Relaxed structures: Sr3Mg2Au4Ga2

One point defect at a time was put into Sr3Mg2Au4Ga2: Ga-on-Mg antisite; Sr vacancy (12-fold site); Au vacancy (4-fold site). The perfect cell has 33 atoms. Its lattice was held, and the atoms relaxed.

Sr3Mg2Au4Ga2 (P-3m1), relaxed in r2SCAN:
{"group": "P-3m1", "cell": {"a": 4.502, "c": 16.09}, "sites": [["Au", "2d", "1/3", "2/3", 0.1335], ["Au", "2d", "1/3", "2/3", 0.6104], ["Ga", "2d", "1/3", "2/3", 0.8636], ["Mg", "2d", "1/3", "2/3", 0.4408], ["Sr", "1a", 0, 0, 0], ["Sr", "2c", 0, 0, 0.2696]]}

Sr3Mg2Au4Ga2 (P-3m1), relaxed in PBEsol:
{"group": "P-3m1", "cell": {"a": 4.502, "c": 15.599}, "sites": [["Au", "2d", "1/3", "2/3", 0.1326], ["Au", "2d", "1/3", "2/3", 0.614], ["Ga", "2d", "1/3", "2/3", 0.8645], ["Mg", "2d", "1/3", "2/3", 0.4393], ["Sr", "1a", 0, 0, 0], ["Sr", "2c", 0, 0, 0.2682]]}

A neutral Ga-on-Mg antisite in Sr3Mg2Au4Ga2 (P-3m1), 33-atom cell, relaxed in r2SCAN:
{"group": "P31m", "cell": {"a": 7.797, "c": 16.09}, "sites": [["Au", "1a", 0, 0, 0.132], ["Au", "1a", 0, 0, 0.6015], ["Au", "2b", "1/3", "2/3", 0.1354], ["Au", "2b", "1/3", "2/3", 0.6111], ["Au", "3c", 0, 0.6662, 0.8664], ["Au", "3c", 0, 0.6763, 0.3915], ["Ga", "1a", 0, 0, 0.437], ["Ga", "1a", 0, 0, 0.8685], ["Ga", "2b", "1/3", "2/3", 0.8606], ["Ga", "3c", 0, 0.6674, 0.1373], ["Mg", "2b", "1/3", "2/3", 0.4406], ["Mg", "3c", 0, 0.6657, 0.5593], ["Sr", "3c", 0, 0.3275, 0.73], ["Sr", "3c", 0, 0.3343, 0.2707], ["Sr", "3c", 0, 0.3352, 0]]}

A neutral Ga-on-Mg antisite in Sr3Mg2Au4Ga2 (P-3m1), 33-atom cell, relaxed in PBEsol:
{"group": "P31m", "cell": {"a": 7.797, "c": 15.599}, "sites": [["Au", "1a", 0, 0, 0.13], ["Au", "1a", 0, 0, 0.6017], ["Au", "2b", "1/3", "2/3", 0.1347], ["Au", "2b", "1/3", "2/3", 0.616], ["Au", "3c", 0, 0.6662, 0.8671], ["Au", "3c", 0, 0.6765, 0.3884], ["Ga", "1a", 0, 0, 0.4337], ["Ga", "1a", 0, 0, 0.8722], ["Ga", "2b", "1/3", "2/3", 0.8591], ["Ga", "3c", 0, 0.6679, 0.1368], ["Mg", "2b", "1/3", "2/3", 0.44], ["Mg", "3c", 0, 0.6638, 0.5611], ["Sr", "3c", 0, 0.3245, 0.7308], ["Sr", "3c", 0, 0.3351, 0.27], ["Sr", "3c", 0, 0.3368, 0.9999]]}

A neutral Sr vacancy (12-fold site) in Sr3Mg2Au4Ga2 (P-3m1), 33-atom cell, relaxed in r2SCAN:
{"group": "P-31m", "cell": {"a": 7.797, "c": 16.09}, "sites": [["Au", "6k", 0, 0.3334, 0.3895], ["Au", "6k", 0, 0.3387, 0.8665], ["Ga", "6k", 0, 0.3225, 0.1304], ["Mg", "6k", 0, 0.3335, 0.5597], ["Sr", "2c", "1/3", "2/3", 0], ["Sr", "2e", 0, 0, 0.2671], ["Sr", "4h", "1/3", "2/3", 0.2662]]}

A neutral Sr vacancy (12-fold site) in Sr3Mg2Au4Ga2 (P-3m1), 33-atom cell, relaxed in PBEsol:
{"group": "P-31m", "cell": {"a": 7.797, "c": 15.599}, "sites": [["Au", "6k", 0, 0.3332, 0.386], ["Au", "6k", 0, 0.3386, 0.8684], ["Ga", "6k", 0, 0.3216, 0.1279], ["Mg", "6k", 0, 0.3336, 0.5614], ["Sr", "2c", "1/3", "2/3", 0], ["Sr", "2e", 0, 0, 0.2654], ["Sr", "4h", "1/3", "2/3", 0.2645]]}

A neutral Au vacancy (4-fold site) in Sr3Mg2Au4Ga2 (P-3m1), 33-atom cell, relaxed in r2SCAN:
{"group": "P31m", "cell": {"a": 7.797, "c": 16.09}, "sites": [["Au", "1a", 0, 0, 0.1349], ["Au", "2b", "1/3", "2/3", 0.1334], ["Au", "2b", "1/3", "2/3", 0.6124], ["Au", "3c", 0, 0.6672, 0.8638], ["Au", "3c", 0, 0.6701, 0.3911], ["Ga", "1a", 0, 0, 0.8603], ["Ga", "2b", "1/3", "2/3", 0.862], ["Ga", "3c", 0, 0.6666, 0.1367], ["Mg", "1a", 0, 0, 0.4441], ["Mg", "2b", "1/3", "2/3", 0.4408], ["Mg", "3c", 0, 0.6573, 0.5584], ["Sr", "3c", 0, 0.3327, 0.9995], ["Sr", "3c", 0, 0.3339, 0.2695], ["Sr", "3c", 0, 0.3366, 0.7306]]}

A neutral Au vacancy (4-fold site) in Sr3Mg2Au4Ga2 (P-3m1), 33-atom cell, relaxed in PBEsol:
{"group": "P31m", "cell": {"a": 7.797, "c": 15.599}, "sites": [["Au", "1a", 0, 0, 0.1326], ["Au", "2b", "1/3", "2/3", 0.1329], ["Au", "2b", "1/3", "2/3", 0.6171], ["Au", "3c", 0, 0.6671, 0.8643], ["Au", "3c", 0, 0.6699, 0.388], ["Ga", "1a", 0, 0, 0.8653], ["Ga", "2b", "1/3", "2/3", 0.8601], ["Ga", "3c", 0, 0.6669, 0.1358], ["Mg", "1a", 0, 0, 0.4438], ["Mg", "2b", "1/3", "2/3", 0.4403], ["Mg", "3c", 0, 0.6578, 0.5606], ["Sr", "3c", 0, 0.3325, 0.7316], ["Sr", "3c", 0, 0.3338, 0.2684], ["Sr", "3c", 0, 0.3348, 0.9991]]}
